Relaxed structures: CaSO4

Films of CaSO4 with (100) faces were cut to different thicknesses. Each has the bulk's composition, and bare surfaces. The in-plane lattice was held at the bulk's, and all atoms relaxed.

The (100) surface of CaSO4 (Cmcm), 3.5 Å film, relaxed in r2SCAN (VASP):
12
Lattice="7.0086 0 0 0 6.2089 0 0 0 15.3902" pbc="T T F"
O 1.752 3.014 6.51
O 5.256 3.195 6.51
Ca 5.256 1.09 7.695
O 0.587 1.209 7.695
O 2.917 1.209 7.695
S 1.752 2.152 7.695
S 5.256 4.057 7.695
O 4.091 5 7.695
O 6.422 5 7.695
Ca 1.752 5.119 7.695
O 1.752 3.014 8.88
O 5.256 3.195 8.88

The (100) surface of CaSO4 (Cmcm), 3.5 Å film, relaxed in PBEsol (Quantum ESPRESSO):
12
Lattice="7.0107 0 0 0 6.1784 0 0 0 15.3902" pbc="T T F"
O 1.753 3.018 6.501
O 5.258 3.161 6.501
Ca 5.258 1.096 7.695
O 0.58 1.191 7.695
O 2.926 1.191 7.695
S 1.753 2.144 7.695
S 5.258 4.034 7.695
O 4.085 4.987 7.695
O 6.431 4.987 7.695
Ca 1.753 5.082 7.695
O 1.753 3.018 8.889
O 5.258 3.161 8.889

The (100) surface of CaSO4 (Cmcm), 3.5 Å film, relaxed in LDA (CP2K):
12
Lattice="6.9324 0 0 0 6.1176 0 0 0 15.3902" pbc="T T F"
O 1.733 3.002 6.504
O 5.199 3.116 6.504
Ca 5.199 1.053 7.695
O 0.567 1.173 7.695
O 2.899 1.173 7.695
S 1.733 2.135 7.695
S 5.199 3.982 7.695
O 4.033 4.944 7.695
O 6.365 4.944 7.695
Ca 1.733 5.065 7.695
O 1.733 3.002 8.887
O 5.199 3.116 8.887

The (100) surface of CaSO4 (Cmcm), 7.0 Å film, relaxed in r2SCAN (VASP):
24
Lattice="7.0086 0 0 0 6.2089 0 0 0 18.887" pbc="T T F"
O 1.752 3.135 6.533
O 5.256 3.074 6.533
O 0.581 1.232 7.535
O 2.923 1.232 7.535
O 4.086 4.977 7.535
O 6.427 4.977 7.535
S 1.752 2.143 7.592
S 5.256 4.066 7.592
Ca 5.256 1 7.78
Ca 1.752 5.209 7.78
O 1.752 2.884 8.89
O 5.256 3.325 8.89
O 5.256 0.22 9.997
O 1.752 5.989 9.997
Ca 1.752 2.104 11.107
Ca 5.256 4.105 11.107
S 5.256 0.961 11.295
S 1.752 5.248 11.295
O 4.086 1.872 11.352
O 6.427 1.872 11.352
O 0.581 4.337 11.352
O 2.923 4.337 11.352
O 1.752 0.03 12.354
O 5.256 6.178 12.354

The (100) surface of CaSO4 (Cmcm), 7.0 Å film, relaxed in PBEsol (Quantum ESPRESSO):
24
Lattice="7.0107 0 0 0 6.1784 0 0 0 18.887" pbc="T T F"
O 5.258 3.038 6.531
O 1.753 3.141 6.531
O 0.574 1.211 7.53
O 2.931 1.211 7.53
O 4.079 4.968 7.53
O 6.437 4.968 7.53
S 1.753 2.132 7.593
S 5.258 4.046 7.593
Ca 5.258 0.997 7.79
Ca 1.753 5.181 7.79
O 1.753 2.877 8.903
O 5.258 3.302 8.903
O 5.258 0.212 9.984
O 1.753 5.966 9.984
Ca 1.753 2.092 11.097
Ca 5.258 4.086 11.097
S 5.258 0.957 11.294
S 1.753 5.221 11.294
O 4.079 1.879 11.357
O 6.437 1.879 11.357
O 0.574 4.3 11.357
O 2.931 4.3 11.357
O 1.753 0.051 12.356
O 5.258 6.127 12.356

The (100) surface of CaSO4 (Cmcm), 7.0 Å film, relaxed in LDA (CP2K):
24
Lattice="6.9324 0 0 0 6.1176 0 0 0 18.887" pbc="T T F"
O 5.199 2.998 6.542
O 1.733 3.119 6.542
O 0.56 1.2 7.564
O 2.906 1.2 7.564
S 1.733 2.126 7.611
S 5.199 3.991 7.611
O 4.026 4.918 7.564
O 6.372 4.918 7.564
Ca 5.199 0.976 7.81
Ca 1.733 5.141 7.81
O 1.733 2.888 8.91
O 5.199 3.23 8.91
O 5.199 0.171 9.977
O 1.733 5.946 9.977
Ca 1.733 2.082 11.077
Ca 5.199 4.035 11.077
S 5.199 0.932 11.276
O 4.026 1.859 11.323
O 6.372 1.859 11.323
O 0.56 4.258 11.323
O 2.906 4.258 11.323
S 1.733 5.185 11.276
O 1.733 0.06 12.345
O 5.199 6.057 12.345

The (100) surface of CaSO4 (Cmcm), 10.5 Å film, relaxed in r2SCAN (VASP):
36
Lattice="7.0086 0 0 0 6.2089 0 0 0 22.3837" pbc="T T F"
O 1.752 3.138 6.538
O 5.256 3.071 6.538
O 0.582 1.235 7.537
O 2.923 1.235 7.537
O 4.086 4.974 7.537
O 6.427 4.974 7.537
S 1.752 2.15 7.603
S 5.256 4.059 7.603
Ca 5.256 0.992 7.761
Ca 1.752 5.217 7.761
O 1.752 2.891 8.895
O 5.256 3.318 8.895
O 5.256 0.086 10.002
O 1.752 6.123 10.002
S 5.256 0.961 11.192
O 4.077 1.84 11.192
O 6.436 1.84 11.192
Ca 1.752 2.161 11.192
Ca 5.256 4.048 11.192
O 0.572 4.369 11.192
O 2.932 4.369 11.192
S 1.752 5.248 11.192
O 5.256 0.086 12.382
O 1.752 6.123 12.382
O 1.752 2.891 13.489
O 5.256 3.318 13.489
Ca 5.256 0.992 14.623
Ca 1.752 5.217 14.623
O 0.582 1.235 14.847
O 2.923 1.235 14.847
S 1.752 2.15 14.781
S 5.256 4.059 14.781
O 4.086 4.974 14.847
O 6.427 4.974 14.847
O 1.752 3.138 15.845
O 5.256 3.071 15.845

The (100) surface of CaSO4 (Cmcm), 10.5 Å film, relaxed in PBEsol (Quantum ESPRESSO):
36
Lattice="7.0107 0 0 0 6.1784 0 0 0 22.3837" pbc="T T F"
O 5.258 3.036 6.538
O 1.753 3.142 6.538
O 0.574 1.214 7.54
O 2.931 1.214 7.54
O 4.08 4.965 7.54
O 6.436 4.965 7.54
S 1.753 2.14 7.609
S 5.258 4.039 7.609
Ca 5.258 0.989 7.774
Ca 1.753 5.189 7.774
O 1.753 2.887 8.912
O 5.258 3.291 8.912
O 5.258 0.074 9.994
O 1.753 6.104 9.994
S 5.258 0.959 11.192
O 4.07 1.849 11.192
O 6.446 1.849 11.192
Ca 1.753 2.15 11.192
Ca 5.258 4.028 11.192
O 0.565 4.329 11.192
O 2.941 4.329 11.192
S 1.753 5.22 11.192
O 5.258 0.074 12.39
O 1.753 6.104 12.39
O 1.753 2.887 13.472
O 5.258 3.291 13.472
Ca 5.258 0.989 14.61
Ca 1.753 5.189 14.61
O 0.574 1.214 14.844
O 2.931 1.214 14.844
S 1.753 2.14 14.775
S 5.258 4.039 14.775
O 4.08 4.965 14.844
O 6.436 4.965 14.844
O 5.258 3.036 15.846
O 1.753 3.142 15.846

The (100) surface of CaSO4 (Cmcm), 10.5 Å film, relaxed in LDA (CP2K):
36
Lattice="6.9324 0 0 0 6.1176 0 0 0 22.3837" pbc="T T F"
O 5.199 2.998 6.577
O 1.733 3.119 6.577
O 0.561 1.202 7.6
O 2.906 1.202 7.6
O 4.027 4.916 7.6
O 6.372 4.916 7.6
S 1.733 2.132 7.654
S 5.199 3.985 7.654
Ca 5.199 0.971 7.818
Ca 1.733 5.147 7.818
O 1.733 2.895 8.946
O 5.199 3.223 8.946
O 5.199 0.046 10
O 1.733 6.072 10
S 5.199 0.932 11.192
O 4.017 1.824 11.192
O 6.382 1.824 11.192
Ca 1.733 2.136 11.192
Ca 5.199 3.982 11.192
O 0.55 4.293 11.192
O 2.916 4.293 11.192
S 1.733 5.185 11.192
O 5.199 0.046 12.384
O 1.733 6.072 12.384
O 1.733 2.895 13.437
O 5.199 3.223 13.437
Ca 5.199 0.971 14.566
Ca 1.733 5.147 14.566
S 1.733 2.132 14.73
S 5.199 3.985 14.73
O 0.561 1.202 14.783
O 2.906 1.202 14.783
O 4.027 4.916 14.783
O 6.372 4.916 14.783
O 5.199 2.998 15.807
O 1.733 3.119 15.807
